Relaxed structures from a DFT study of O on Te's site in Te (P3121)

They can include metastable forms and reference structures, such as a clean host or a free molecule. Learned potentials proposed many of the starting structures, and made any amorphous part.

A periodic cell (OTe53), relaxed in r2SCAN+rVV10 with forces of up to 0.16 eV/Å left:
54
Lattice="-13.4167 0 0 -6.7084 -11.6192 0 -6.7084 3.8731 11.8911" pbc="T T T"
Te -13.998 -8.826 0.025
Te -11.756 -4.966 0.035
Te -16.193 -4.865 0.019
Te -9.553 -1.01 0.068
Te -14.039 -0.876 0.38
Te -7.719 -7.741 1.927
Te -12.229 -7.753 2.024
Te -16.638 -7.673 1.976
Te -14.442 -3.851 2.036
Te -9.946 -3.913 2.015
Te -5.534 -3.836 1.958
Te -7.67 0.014 2.002
Te -3.324 -0.002 1.983
O -13.253 0.05 2.004
Te -14.106 0.934 3.625
Te -9.442 -6.759 3.917
Te -18.438 -6.67 3.916
Te -16.257 -2.834 3.946
Te -7.273 -2.812 3.942
Te -9.469 1.023 3.913
Te -13.969 -6.726 3.993
Te -11.691 -2.918 3.974
Te -5.063 1.06 3.988
Te -14.125 -1.078 5.836
Te -22.79 -8.899 5.867
Te -18.462 -8.787 5.902
Te -14.022 -8.827 6.022
Te -16.27 -4.956 5.959
Te -11.758 -5 5.977
Te -20.712 -4.936 5.951
Te -18.482 -1.059 5.964
Te -9.449 -0.996 5.978
Te -21.058 -7.768 7.909
Te -16.691 -7.739 7.922
Te -18.945 -3.863 7.937
Te -14.495 -3.859 7.919
Te -9.946 -3.859 7.936
Te -16.671 0 7.943
Te -12.317 -0.001 7.855
Te -12.284 -7.705 8.025
Te -7.654 0.036 7.977
Te -22.838 -6.765 9.885
Te -18.456 -6.721 9.883
Te -20.683 -2.832 9.899
Te -16.235 -2.816 9.869
Te -11.723 -2.764 9.858
Te -18.418 1.019 9.937
Te -14.033 1.067 9.85
Te -14.074 -6.645 10.012
Te -9.383 1.137 9.953
Te -16.266 -4.937 11.88
Te -25.109 -4.827 11.879
Te -14.021 -1.038 11.859
Te -11.81 2.771 11.85

A periodic cell (OTe53, charge -2), relaxed in r2SCAN+rVV10:
54
Lattice="-13.4167 0 0 -6.7084 -11.6192 0 -6.7084 3.8731 11.8911" pbc="T T T"
Te -9.534 -8.857 0.003
Te -7.371 -4.887 0.031
Te -11.819 -4.78 0.014
Te -13.912 -1.039 0.068
Te -16.713 -7.727 1.92
Te -2.941 -0.06 1.916
Te -7.654 0.035 1.931
Te -12.215 -7.682 1.953
Te -7.744 -7.743 1.96
Te -14.439 -3.76 1.962
Te -5.52 -3.828 1.991
Te -10.135 -3.639 2.016
O -12.355 -0.396 3.061
Te -9.407 1.078 3.846
Te -18.467 -6.773 3.9
Te -9.496 -6.712 3.907
Te -13.959 -6.647 3.896
Te -16.235 -2.811 3.924
Te -7.281 -2.777 3.94
Te -11.931 -2.476 3.918
Te -13.698 0.704 3.868
Te -4.877 0.997 3.853
Te -22.887 -8.871 5.848
Te -11.82 -4.8 5.84
Te -18.505 -8.915 5.875
Te -14.004 -8.796 5.903
Te -16.286 -4.948 5.928
Te -7.321 -4.885 5.935
Te -9.593 -0.992 5.878
Te -5.048 -0.976 5.948
Te -14.116 -1.06 6.06
Te -21.128 -7.767 7.88
Te -16.668 -7.79 7.889
Te -12.263 -7.766 7.908
Te -14.517 -3.916 7.925
Te -18.952 -3.815 7.918
Te -10.075 -3.784 7.862
Te -7.813 0.04 7.897
Te -12.247 0.037 8.041
Te -16.748 0.126 7.995
Te -22.867 -6.693 9.823
Te -18.398 -6.769 9.854
Te -13.999 -6.778 9.926
Te -16.246 -2.864 9.884
Te -20.707 -2.757 9.856
Te -11.832 -2.83 9.87
Te -9.651 1.034 9.852
Te -18.613 1.224 9.924
Te -14.09 1.09 9.966
Te -11.785 -4.965 11.833
Te -20.696 -4.876 11.858
Te -9.586 -1.024 11.858
Te -11.696 2.789 11.861
Te -16.284 2.917 11.874

A periodic cell (OTe53, charge -1, net moment 1 μB), relaxed in r2SCAN+rVV10 with forces of up to 0.18 eV/Å left:
54
Lattice="-13.4167 0 0 -6.7084 -11.6192 0 -6.7084 3.8731 11.8911" pbc="T T T"
Te -18.472 -8.779 0.003
Te -14.014 -8.819 0.016
Te -9.551 -8.837 0.012
Te -16.222 -4.871 0.021
Te -11.788 -4.891 0.027
Te -7.324 -4.931 0.022
Te -5.018 -1.083 0
Te -9.594 -1.028 0.056
Te -13.802 -0.831 0.273
O -12.989 0.117 1.894
Te -16.707 -7.745 1.987
Te -12.219 -7.746 1.987
Te -7.745 -7.742 1.963
Te -5.52 -3.861 2
Te -14.455 -3.838 2.017
Te -10.001 -3.839 2.013
Te -7.743 0.012 1.994
Te -3.156 -0.009 1.98
Te -13.84 0.86 3.639
Te -18.492 -6.751 3.936
Te -9.485 -6.753 3.936
Te -13.969 -6.71 3.947
Te -16.249 -2.81 3.944
Te -9.507 1.034 3.923
Te -4.949 1.03 3.945
Te -11.747 -2.834 3.969
Te -7.272 -2.829 3.96
Te -22.87 -8.892 5.91
Te -18.569 -8.899 5.892
Te -13.995 -8.806 5.948
Te -11.789 -4.919 5.949
Te -14.072 -0.951 5.921
Te -20.724 -4.938 5.965
Te -16.286 -4.936 5.958
Te -18.434 -1.027 5.968
Te -9.517 -1.007 5.971
Te -21.154 -7.775 7.931
Te -16.738 -7.789 7.892
Te -12.202 -7.734 7.914
Te -18.949 -3.866 7.946
Te -14.538 -3.87 7.933
Te -9.993 -3.857 7.944
Te -16.664 0.039 7.957
Te -12.272 0.028 7.969
Te -7.731 0.048 7.95
Te -18.429 -6.758 9.88
Te -22.917 -6.745 9.899
Te -13.983 -6.722 9.93
Te -20.705 -2.835 9.9
Te -16.252 -2.838 9.892
Te -11.761 -2.832 9.902
Te -18.489 1.096 9.943
Te -14.031 1.065 9.933
Te -9.458 1.115 9.935

A periodic cell (OTe53, charge +1, net moment 1 μB), relaxed in r2SCAN+rVV10 with forces of up to 0.22 eV/Å left:
54
Lattice="-13.4167 0 0 -6.7084 -11.6192 0 -6.7084 3.8731 11.8911" pbc="T T T"
Te -14.052 -8.816 0.035
Te -9.556 -8.803 0.015
Te -13.346 -1.01 0.031
Te -5.082 -1.042 0.042
Te -18.424 -8.731 0.055
Te -11.822 -4.987 0.051
Te -16.253 -4.886 0.075
Te -7.336 -4.899 0.056
O -11.58 -0.559 0.753
Te -7.772 -7.753 2.001
Te -16.685 -7.685 2.047
Te -12.239 -7.75 1.992
Te -14.459 -3.866 2.05
Te -10.02 -3.911 2.013
Te -5.551 -3.821 2.03
Te -7.946 -0.009 2.013
Te -3.282 0.008 1.993
Te -9.539 -6.669 3.917
Te -9.667 1.02 3.948
Te -5.093 1.013 3.925
Te -18.478 -6.652 3.972
Te -13.973 -6.702 3.964
Te -11.735 -2.859 3.988
Te -16.236 -2.819 3.986
Te -7.328 -2.804 3.986
Te -14.081 1.161 4.18
Te -14.019 -8.847 5.911
Te -9.586 -8.843 5.936
Te -18.526 -8.77 5.995
Te -20.749 -4.91 5.989
Te -16.278 -4.928 5.986
Te -11.793 -4.938 5.973
Te -18.483 -1.081 5.951
Te -9.584 -1.017 6.034
Te -13.996 -0.903 6.053
Te -12.124 -7.833 7.811
Te -21.195 -7.781 7.946
Te -16.629 -0.026 7.871
Te -16.707 -7.718 7.957
Te -18.954 -3.852 7.961
Te -14.499 -3.889 7.968
Te -9.989 -3.883 7.996
Te -12.18 0.076 7.998
Te -7.767 0.062 7.977
Te -22.995 -6.725 9.87
Te -18.494 -6.699 9.893
Te -20.726 -2.827 9.92
Te -16.232 -2.817 9.902
Te -11.768 -2.806 9.943
Te -18.486 1.007 9.882
Te -13.83 -6.806 9.951
Te -14.109 1.124 10.019
Te -9.475 1.121 9.988
Te -16.42 2.666 11.813

A periodic cell (OTe53, charge -1, net moment 1 μB), relaxed in r2SCAN+rVV10 with forces of up to 0.12 eV/Å left:
54
Lattice="-13.4167 0 0 -6.7084 -11.6192 0 -6.7084 3.8731 11.8911" pbc="T T T"
Te -18.665 -9.074 0.019
Te -13.966 -8.808 0.014
Te -16.235 -4.948 0.012
Te -11.733 -4.864 0.033
Te -7.271 -4.908 0.025
Te -4.952 -1.03 0.02
Te -9.492 -1.019 0.103
Te -13.65 -0.661 0.118
O -19.363 -10.99 1.13
Te -16.812 -7.891 1.944
Te -12.168 -7.731 1.976
Te -7.725 -7.74 1.98
Te -14.461 -3.868 1.987
Te -9.928 -3.857 2.022
Te -5.478 -3.862 1.993
Te -7.652 0.028 2.025
Te -3.089 0.044 1.992
Te -18.467 -6.782 3.922
Te -13.96 -6.738 3.918
Te -9.479 -6.656 3.921
Te -16.203 -2.818 3.934
Te -9.477 0.989 3.942
Te -4.934 1.058 3.938
Te -11.666 -2.82 3.961
Te -7.213 -2.816 3.965
Te -13.986 1.122 4.037
Te -18.586 -8.904 5.927
Te -13.975 -8.831 5.897
Te -16.259 -4.93 5.94
Te -11.769 -4.931 5.945
Te -22.95 -8.794 5.964
Te -20.677 -4.931 5.965
Te -18.401 -1.008 5.972
Te -9.447 -1.043 6.011
Te -14.027 -0.915 5.96
Te -12.111 -7.744 7.825
Te -16.716 -7.776 7.875
Te -18.899 -3.851 7.94
Te -14.498 -3.81 7.911
Te -21.162 -7.715 7.976
Te -9.989 -3.898 7.979
Te -7.674 0.049 7.968
Te -16.635 0.08 7.965
Te -12.242 0.096 7.974
Te -13.992 -6.698 9.775
Te -18.41 -6.726 9.863
Te -20.661 -2.822 9.897
Te -16.212 -2.778 9.878
Te -13.977 1.113 9.931
Te -9.424 1.081 9.948
Te -22.933 -6.712 9.97
Te -11.735 -2.939 9.958
Te -18.421 1.166 9.971
Te -16.225 -4.915 11.877

A periodic cell (OTe53, charge -1, net moment 1 μB), relaxed in r2SCAN+rVV10 with forces of up to 0.12 eV/Å left:
54
Lattice="-13.4167 0 0 -6.7084 -11.6192 0 -6.7084 3.8731 11.8911" pbc="T T T"
Te -18.653 -9.086 0.003
Te -13.985 -8.812 0.01
Te -16.264 -4.95 0.011
Te -11.759 -4.855 0.033
Te -7.292 -4.906 0.022
Te -4.971 -1.03 0.026
Te -9.498 -1.026 0.096
Te -13.646 -0.67 0.118
O -19.221 -11.076 1.066
Te -16.819 -7.894 1.942
Te -7.739 -7.752 1.978
Te -12.19 -7.731 1.972
Te -14.491 -3.873 1.989
Te -9.95 -3.857 2.02
Te -5.5 -3.866 1.994
Te -7.671 0.025 2.023
Te -3.113 0.047 2.002
Te -18.486 -6.793 3.919
Te -13.981 -6.739 3.917
Te -9.495 -6.666 3.917
Te -16.232 -2.827 3.938
Te -9.505 0.986 3.939
Te -4.956 1.057 3.941
Te -11.685 -2.81 3.955
Te -7.231 -2.821 3.966
Te -13.98 1.098 4.03
Te -18.609 -8.914 5.925
Te -13.992 -8.83 5.891
Te -16.283 -4.941 5.944
Te -11.793 -4.921 5.939
Te -22.969 -8.8 5.967
Te -20.701 -4.935 5.966
Te -18.423 -1.011 5.977
Te -9.473 -1.044 6.008
Te -14.046 -0.927 5.959
Te -12.121 -7.751 7.815
Te -16.742 -7.779 7.876
Te -18.927 -3.851 7.939
Te -14.526 -3.816 7.915
Te -21.179 -7.723 7.969
Te -10.014 -3.902 7.977
Te -16.661 0.083 7.961
Te -12.265 0.084 7.976
Te -7.707 0.052 7.966
Te -13.998 -6.706 9.777
Te -18.431 -6.73 9.866
Te -20.687 -2.821 9.897
Te -16.234 -2.773 9.88
Te -14.003 1.118 9.93
Te -22.953 -6.718 9.964
Te -11.76 -2.94 9.96
Te -9.452 1.086 9.952
Te -18.446 1.18 9.976
Te -16.245 -4.912 11.878

A periodic cell (OTe53, charge -2), relaxed in r2SCAN+rVV10:
54
Lattice="-13.4167 0 0 -6.7084 -11.6192 0 -6.7084 3.8731 11.8911" pbc="T T T"
Te -9.507 -1.006 0.032
Te -13.296 -0.16 0.844
Te -16.896 -7.915 1.846
Te -7.721 -7.724 1.915
Te -14.561 -3.935 1.882
Te -5.504 -3.868 1.944
Te -12.225 -7.761 1.962
Te -9.984 -3.881 1.975
Te -7.627 0.008 1.964
Te -3.052 0.102 1.998
O -12.83 0.082 2.858
Te -18.461 -6.794 3.865
Te -14.022 -6.755 3.89
Te -9.479 -6.674 3.87
Te -16.232 -2.852 3.871
Te -11.73 -2.915 3.928
Te -7.232 -2.821 3.919
Te -9.469 0.983 3.861
Te -4.971 1.063 3.942
Te -14.064 1.104 4.007
Te -18.531 -8.892 5.911
Te -14.047 -8.863 5.904
Te -9.517 -8.764 5.918
Te -11.81 -5.008 5.902
Te -20.687 -4.94 5.92
Te -16.26 -4.905 5.906
Te -9.508 -1.083 5.921
Te -18.429 -0.999 5.947
Te -14.151 -0.977 5.985
Te -16.663 -7.783 7.89
Te -12.284 -7.758 7.93
Te -21.123 -7.696 7.906
Te -18.912 -3.857 7.902
Te -10.032 -3.904 7.914
Te -14.469 -3.764 7.887
Te -7.792 -0.023 7.94
Te -12.273 0.111 7.91
Te -16.679 0.107 7.962
Te -16.21 -2.799 9.835
Te -14.097 -6.902 9.935
Te -22.916 -6.703 9.883
Te -18.405 -6.747 9.861
Te -20.69 -2.859 9.856
Te -11.774 -2.863 9.853
Te -9.521 1.002 9.93
Te -18.491 1.124 9.902
Te -14.01 1.147 9.876
Te -12.145 -5.303 11.787
Te -9.664 -1.215 11.842
Te -20.706 -4.967 11.869
Te -16.269 -4.929 11.865
Te -18.468 -1.045 11.868
Te -14.007 -1.03 11.856
Te -11.657 2.829 11.883

A periodic cell (OTe53, charge -2), relaxed in r2SCAN+rVV10 with forces of up to 0.14 eV/Å left:
54
Lattice="-13.4167 0 0 -6.7084 -11.6192 0 -6.7084 3.8731 11.8911" pbc="T T T"
Te -14.021 -8.814 0.019
Te -11.785 -4.934 0.022
Te -9.541 -1.08 0.046
Te -13.936 -1.254 0.07
Te -18.734 -9.153 0.415
Te -7.804 -7.554 1.938
Te -14.482 -3.836 1.926
Te -2.955 -0.001 1.933
Te -16.79 -7.741 2.027
Te -12.242 -7.727 2.005
Te -9.992 -3.887 2.034
Te -5.507 -3.838 1.956
Te -7.645 -0.01 1.977
O -19.254 -10.462 2.163
Te -20.516 -10.206 3.612
Te -14 -6.698 3.949
Te -16.208 -2.785 3.892
Te -7.251 -2.797 3.941
Te -9.458 0.959 3.888
Te -4.852 1.018 3.888
Te -9.578 -6.652 3.959
Te -18.494 -6.621 3.961
Te -11.76 -2.907 3.983
Te -13.933 -0.768 5.745
Te -14.023 -8.85 5.938
Te -22.913 -8.835 5.893
Te -18.519 -8.77 5.899
Te -9.517 -1.109 5.925
Te -11.821 -4.992 6.015
Te -7.324 -4.869 5.969
Te -16.222 -4.844 5.952
Te -18.402 -1.003 5.952
Te -16.642 -7.752 7.93
Te -21.137 -7.71 7.907
Te -18.899 -3.827 7.943
Te -14.431 -3.813 7.945
Te -12.232 0.036 7.892
Te -7.789 -0.023 7.939
Te -16.585 0.056 7.943
Te -12.249 -7.794 7.957
Te -10.059 -3.926 8.053
Te -16.234 -2.803 9.848
Te -22.901 -6.775 9.925
Te -18.371 -6.747 9.897
Te -20.699 -2.832 9.896
Te -9.665 0.912 9.872
Te -18.481 1.057 9.935
Te -14.009 1.113 9.856
Te -14.01 -6.888 10.007
Te -11.861 -3.138 10.092
Te -9.691 -1.171 11.803
Te -16.273 -4.932 11.871
Te -14.065 -1.013 11.861
Te -11.688 2.776 11.883

A periodic cell (OTe53, charge -2), relaxed in r2SCAN+rVV10:
54
Lattice="-13.4167 0 0 -6.7084 -11.6192 0 -6.7084 3.8731 11.8911" pbc="T T T"
Te -13.959 -8.798 0.021
Te -9.491 -8.798 0.024
Te -16.26 -4.93 0.003
Te -11.728 -4.857 0.05
Te -7.271 -4.897 0.035
Te -9.501 -0.996 0.123
Te -4.892 -0.985 0.058
Te -13.651 -0.648 0.105
O -19.303 -10.959 1.052
Te -16.845 -7.899 1.919
Te -7.674 -7.758 2.001
Te -12.149 -7.734 1.988
Te -14.478 -3.858 1.98
Te -9.95 -3.832 2.048
Te -5.48 -3.848 2.002
Te -7.644 0.04 2.035
Te -2.918 0.078 2.051
Te -18.487 -6.81 3.921
Te -13.957 -6.747 3.921
Te -16.204 -2.813 3.939
Te -13.746 0.905 3.853
Te -9.48 0.998 3.946
Te -4.866 1.053 3.943
Te -9.449 -6.718 3.955
Te -11.71 -2.784 3.968
Te -7.22 -2.822 3.974
Te -18.698 -8.975 5.871
Te -13.986 -8.838 5.892
Te -16.27 -4.939 5.948
Te -11.78 -4.919 5.944
Te -14.048 -0.946 5.947
Te -22.963 -8.811 6
Te -20.686 -4.945 5.975
Te -18.393 -0.991 5.98
Te -9.462 -1.034 6.011
Te -16.782 -7.802 7.848
Te -12.149 -7.726 7.837
Te -18.907 -3.849 7.944
Te -14.505 -3.82 7.925
Te -21.189 -7.712 7.99
Te -10.011 -3.884 7.97
Te -16.627 0.083 7.982
Te -12.29 0.129 7.957
Te -7.702 0.06 7.973
Te -14.042 -6.692 9.746
Te -18.387 -6.736 9.884
Te -11.746 -2.878 9.937
Te -20.661 -2.821 9.903
Te -16.211 -2.798 9.9
Te -13.995 1.133 9.943
Te -22.942 -6.687 9.979
Te -9.45 1.113 9.952
Te -18.423 1.153 9.967
Te -12 -5.175 11.867

A periodic cell (OTe116, charge -2), relaxed in r2SCAN+rVV10:
117
Lattice="11.1806 11.6192 5.9455 -11.1806 11.6192 -5.9455 -6.7084 11.6192 11.8911" pbc="T T T"
Te -5.071 8.809 -1.974
Te -7.262 12.687 -2.032
Te -9.542 16.48 -1.997
Te -5.053 16.498 -1.984
Te -9.569 14.359 -0.062
Te -5.055 6.737 0.011
Te -0.583 6.713 0.011
Te -7.316 10.634 -0.039
Te -2.814 10.597 0.003
Te -5.08 14.402 -0.014
Te -0.59 14.49 0.007
Te -11.765 18.326 0.015
Te -7.295 18.305 0.01
Te -2.798 18.341 0
Te -0.351 22.398 0.086
Te -2.928 23.14 1.859
Te -1.014 3.858 1.974
Te 3.438 3.853 1.96
Te 1.231 7.724 1.983
Te -3.263 7.751 1.992
Te -5.511 11.616 1.969
Te -1.031 11.62 1.986
Te 3.451 11.62 1.987
Te -12.234 15.471 1.95
Te -7.793 15.464 1.961
Te -3.296 15.475 1.962
Te 1.186 15.516 1.99
Te -5.488 19.343 1.976
Te -14.544 19.436 2.041
Te -10.019 19.375 2.011
Te -0.986 19.395 1.981
Te 3.316 19.529 2.024
O 1.075 22.762 3.022
Te -0.233 23.904 3.829
Te -2.798 4.875 3.947
Te -7.291 12.669 3.949
Te -9.54 16.532 3.947
Te -5.066 16.52 3.95
Te -2.8 20.392 3.943
Te -4.877 24.2 3.883
Te -5.053 8.788 3.963
Te -0.56 8.764 3.969
Te 3.886 8.752 3.973
Te 6.149 12.65 3.971
Te -2.82 12.659 3.957
Te 1.658 12.655 3.964
Te -0.594 16.574 3.958
Te 3.848 16.594 3.967
Te -11.804 20.446 3.994
Te -7.268 20.392 3.963
Te 1.506 20.722 3.962
Te -7.302 10.58 5.933
Te -2.811 10.585 5.95
Te 6.222 10.586 5.942
Te -5.063 14.458 5.947
Te -0.591 14.488 5.947
Te 3.883 14.505 5.938
Te 8.381 14.455 5.949
Te -2.84 18.307 5.929
Te 1.633 18.454 5.873
Te -9.491 22.211 5.942
Te -5.011 22.226 5.919
Te -2.773 25.997 5.871
Te -7.291 26.094 5.928
Te 1.682 10.595 5.957
Te -9.52 14.479 5.953
Te -7.299 18.33 5.951
Te -11.791 18.357 5.96
Te -14.053 22.245 6.005
Te -0.639 22.165 6.052
Te -5.528 11.609 7.92
Te -1.044 11.623 7.936
Te 3.496 11.626 7.923
Te -7.755 15.513 7.928
Te -3.289 15.486 7.936
Te 1.189 15.467 7.94
Te 5.686 15.49 7.915
Te -5.504 19.328 7.946
Te -1.04 19.29 7.925
Te -10.008 19.367 7.937
Te 3.397 19.396 7.891
Te -12.196 23.222 7.922
Te -7.716 23.247 7.923
Te -3.284 23.252 7.95
Te -9.979 27.077 7.926
Te -5.523 27.107 7.917
Te 1.19 23.232 7.976
Te -2.83 12.646 9.924
Te -7.318 12.65 9.913
Te 1.682 12.65 9.896
Te -9.548 16.539 9.92
Te -5.077 16.483 9.935
Te -0.593 16.487 9.915
Te 3.894 16.533 9.889
Te -7.287 20.39 9.918
Te -2.808 20.356 9.908
Te 1.627 20.388 9.903
Te -9.516 24.277 9.897
Te -5.078 24.298 9.918
Te -0.59 24.289 9.943
Te -7.295 28.175 9.895
Te -2.819 28.17 9.873
Te -5.216 32.176 9.99
Te -5.07 14.406 11.89
Te -0.588 14.408 11.896
Te -2.804 18.313 11.915
Te 1.645 18.304 11.886
Te 6.135 18.359 11.92
Te -5.042 22.221 11.899
Te -0.571 22.222 11.92
Te -2.823 26.108 11.886
Te -5.093 30.063 11.917
Te -1 19.351 13.898
Te 3.392 19.371 13.884
Te 1.246 23.239 13.901
Te -1.064 27.131 13.884
Te 1.597 20.396 15.859

A periodic cell (OTe116), relaxed in r2SCAN+rVV10:
117
Lattice="11.1806 11.6192 5.9455 -11.1806 11.6192 -5.9455 -6.7084 11.6192 11.8911" pbc="T T T"
Te -5.05 8.794 -1.985
Te -7.356 12.637 -2.038
Te -9.528 16.54 -1.993
Te -5.034 16.547 -1.978
Te -5.051 6.731 -0.004
Te -0.604 6.751 -0.001
Te -7.295 10.611 -0.035
Te -2.812 10.611 -0.006
Te -9.539 14.455 -0.049
Te -5.074 14.453 -0.03
Te -0.568 14.46 -0.012
Te -7.315 18.326 -0.015
Te -2.783 18.346 0.014
Te -11.793 18.358 0.012
Te -0.577 22.361 0.379
Te -1.036 3.911 1.937
Te -12.163 15.465 1.937
Te 3.477 3.912 1.987
Te -3.285 7.767 1.986
Te 1.172 7.772 1.992
Te -5.524 11.627 1.966
Te -1.038 11.636 1.984
Te 3.447 11.626 1.983
Te -7.766 15.467 1.952
Te -3.3 15.476 1.958
Te 1.207 15.48 1.981
Te -5.528 19.347 1.97
Te -1.024 19.333 2.021
Te 3.486 19.339 1.98
Te -14.465 19.397 2.002
Te -10.011 19.381 1.999
Te -3.322 23.24 1.974
O 0.272 23.276 1.984
Te -0.606 24.165 3.601
Te -2.8 4.901 3.943
Te -9.528 16.515 3.948
Te 1.693 20.395 3.924
Te -5.068 8.792 3.974
Te -0.613 8.809 3.977
Te 3.855 8.772 3.956
Te -7.308 12.645 3.961
Te 1.655 12.649 3.969
Te 6.117 12.649 3.964
Te -2.824 12.66 3.975
Te -5.078 16.496 3.956
Te -0.583 16.501 3.965
Te 3.902 16.521 3.955
Te -11.783 20.423 3.988
Te -7.293 20.377 3.966
Te -2.845 20.381 3.967
Te -5.095 24.292 3.982
Te -0.616 22.239 5.788
Te -2.696 26.005 5.841
Te 6.088 10.567 5.919
Te -9.535 14.454 5.937
Te 3.887 14.468 5.948
Te 8.336 14.48 5.933
Te -11.746 18.326 5.937
Te 1.648 18.37 5.924
Te -9.512 22.212 5.949
Te -5.063 22.215 5.941
Te -7.272 10.62 5.987
Te -2.833 10.613 5.97
Te 1.65 10.59 5.953
Te -5.066 14.442 5.96
Te -0.583 14.463 5.962
Te -7.296 18.312 5.95
Te -2.817 18.332 5.959
Te -14.055 22.231 6.005
Te -7.308 26.107 5.953
Te 1.167 23.219 7.832
Te 3.448 11.614 7.929
Te -7.762 15.456 7.931
Te -3.29 15.494 7.941
Te 1.205 15.533 7.924
Te 5.664 15.497 7.933
Te -5.516 19.337 7.944
Te -9.975 19.369 7.923
Te -1.039 19.403 7.92
Te 3.436 19.379 7.92
Te -12.236 23.25 7.927
Te -7.728 23.246 7.928
Te -3.249 23.23 7.899
Te -9.957 27.14 7.93
Te -5.497 27.111 7.912
Te -5.536 11.648 8.018
Te -1.043 11.627 7.957
Te 1.664 12.649 9.914
Te -9.537 16.536 9.892
Te -5.073 16.505 9.943
Te -0.572 16.561 9.916
Te 3.886 16.552 9.919
Te -7.299 20.423 9.907
Te -2.816 20.415 9.914
Te 1.67 20.437 9.908
Te -9.518 24.289 9.904
Te -5.028 24.274 9.895
Te -0.561 24.259 9.861
Te -2.779 28.105 9.872
Te -7.253 28.151 9.906
Te -2.819 12.645 9.956
Te -5.056 32.018 9.958
Te -7.326 12.636 10.063
Te -5.019 14.471 11.939
Te -0.565 14.497 11.897
Te 6.137 18.35 11.901
Te -2.796 18.36 11.908
Te 1.693 18.405 11.925
Te -5.046 22.224 11.888
Te -0.557 22.227 11.879
Te -2.798 26.069 11.874
Te -5.02 29.928 11.9
Te -1.033 19.395 13.888
Te 3.497 19.404 13.913
Te 1.215 23.253 13.884
Te -1.026 27.104 13.866
Te 1.783 20.48 15.951

A periodic cell (OTe116, charge -2), relaxed in r2SCAN+rVV10 with forces of up to 0.11 eV/Å left:
117
Lattice="11.1806 11.6192 5.9455 -11.1806 11.6192 -5.9455 -6.7084 11.6192 11.8911" pbc="T T T"
Te -5.069 8.8 -1.972
Te -7.262 12.675 -2.027
Te -9.54 16.469 -1.992
Te -5.051 16.493 -1.985
Te -9.566 14.367 -0.059
Te -5.057 6.739 0.006
Te -0.575 6.72 0.012
Te -7.326 10.632 -0.043
Te -2.814 10.597 -0.003
Te -5.081 14.412 -0.023
Te -0.586 14.491 -0.002
Te -11.774 18.335 0.017
Te -7.297 18.319 0.004
Te -2.801 18.345 -0.002
Te -0.332 22.451 0.103
Te -12.241 15.481 1.949
Te -2.921 23.153 1.866
Te -1.024 3.867 1.977
Te 3.428 3.852 1.953
Te 1.229 7.74 1.994
Te -3.267 7.758 1.991
Te -5.516 11.615 1.964
Te -1.032 11.625 1.983
Te 3.451 11.626 1.988
Te -7.802 15.473 1.965
Te -3.303 15.478 1.963
Te 1.189 15.521 1.985
Te -14.554 19.437 2.034
Te -10.024 19.387 2.011
Te -5.492 19.355 1.976
Te -0.991 19.393 1.979
Te 3.325 19.521 2.023
O 1.065 22.724 3.016
Te -0.221 23.891 3.827
Te -4.869 24.189 3.884
Te -2.806 4.875 3.956
Te 3.895 8.749 3.979
Te -5.051 8.779 3.971
Te -0.562 8.762 3.98
Te -2.813 12.641 3.967
Te 6.152 12.63 3.977
Te -7.287 12.652 3.951
Te 1.663 12.651 3.968
Te -9.537 16.529 3.961
Te -5.067 16.512 3.952
Te -0.587 16.562 3.958
Te 3.852 16.579 3.976
Te -11.807 20.432 3.998
Te -7.267 20.394 3.96
Te -2.798 20.38 3.952
Te 1.511 20.693 3.964
Te -7.304 10.582 5.93
Te 6.227 10.593 5.95
Te -9.522 14.482 5.95
Te -5.066 14.465 5.944
Te -0.588 14.489 5.94
Te 3.885 14.502 5.936
Te 8.376 14.465 5.941
Te -7.296 18.339 5.942
Te -2.839 18.311 5.928
Te 1.628 18.44 5.878
Te -9.495 22.212 5.931
Te -5.015 22.231 5.916
Te -2.778 26.006 5.865
Te -7.289 26.09 5.923
Te -2.816 10.584 5.956
Te 1.688 10.604 5.953
Te -11.792 18.36 5.958
Te -14.056 22.234 6.005
Te -0.636 22.166 6.045
Te -5.541 11.62 7.92
Te -1.039 11.619 7.941
Te 3.502 11.636 7.92
Te -7.755 15.524 7.924
Te -3.288 15.491 7.937
Te 1.193 15.467 7.938
Te 5.682 15.497 7.917
Te -5.5 19.341 7.941
Te -1.038 19.297 7.93
Te -10.007 19.381 7.929
Te 3.394 19.387 7.892
Te -12.203 23.222 7.921
Te -7.717 23.241 7.915
Te -9.981 27.091 7.922
Te -5.521 27.108 7.909
Te 1.192 23.236 7.975
Te -3.289 23.257 7.952
Te -2.825 12.627 9.931
Te 1.687 12.649 9.89
Te -7.325 12.657 9.917
Te -9.543 16.535 9.919
Te -5.07 16.489 9.935
Te -0.586 16.481 9.914
Te 3.896 16.523 9.898
Te -7.28 20.388 9.922
Te -2.806 20.352 9.913
Te 1.631 20.373 9.909
Te -9.509 24.265 9.9
Te -5.074 24.288 9.928
Te -0.587 24.282 9.945
Te -7.284 28.164 9.897
Te -2.818 28.161 9.878
Te -5.207 32.167 9.992
Te -5.088 14.411 11.882
Te -0.585 14.416 11.891
Te -2.806 18.325 11.913
Te 1.639 18.306 11.882
Te 6.126 18.361 11.915
Te -5.041 22.221 11.899
Te -0.576 22.221 11.914
Te -2.823 26.115 11.882
Te -5.087 30.066 11.913
Te -0.997 19.363 13.899
Te 3.381 19.372 13.883
Te 1.238 23.237 13.893
Te -1.067 27.14 13.884
Te 1.596 20.382 15.863
